Crystal record: Ca2LaNbO6 (P4/mmm)

Ca2LaNbO6 was built from Ca2BiNbO6 (P4/mmm; itself made from SrTiO3 by substitution) by replacing Bi by La.

Structure relaxed by PBE in the program VASP. Relaxed separately: the machine-learned potential MACE-MPA-0.

Computing times, on virtual CPUs of a shared server
Method | k-points | One run
PBE (VASP) | 8×8×4 | 4.3 min on 1 CPU
r2SCAN (VASP) | 8×8×4 | 8.8 min on 2 CPUs
MACE-MPA-0 | n/a | under 1 s on 1 CPU
One run is the wall time to compute the 10-atom cell from scratch, at fixed geometry with those k-points, plus any analysis of its bands, orbitals and charges, which differs between methods.

A machine-learned potential finds that this structure, once disturbed, distorts and gains at least 433 meV per atom. The density of states is a broadened average over interpolated bands, and can be 20% or more from the value at the Fermi level itself.

The crystal is tetragonal (P4/mmm). Its primitive cell in fractional coordinates:
a, b, c = 4.317, 4.317, 8.596 Å; α, β, γ = 90°, 90°, 90°
O 0 0.5 0
O 0.5 0 0
O 0.5 0.5 0.7796
O 0 0.5 0.5
O 0.5 0 0.5
O 0.5 0.5 0.2204
Ca 0 0 0.7526
Ca 0 0 0.2474
Nb 0.5 0.5 0
La 0.5 0.5 0.5

Property | Method and value
Formation energy (eV/atom) | PBE gives −2.562, MACE-MPA-0 gives −2.689
Volume per atom (Å³) | PBE gives 16.02, MACE-MPA-0 gives 16.22
Density of states at E_F (states/eV per atom) | PBE gives 0.18

It has no band gap in PBE, and the states at the Fermi level are mainly O p and Nb d.

At 0 K, MACE-MPA-0 finds it unstable, with imaginary vibration at the zone centre (down to 272i cm⁻¹).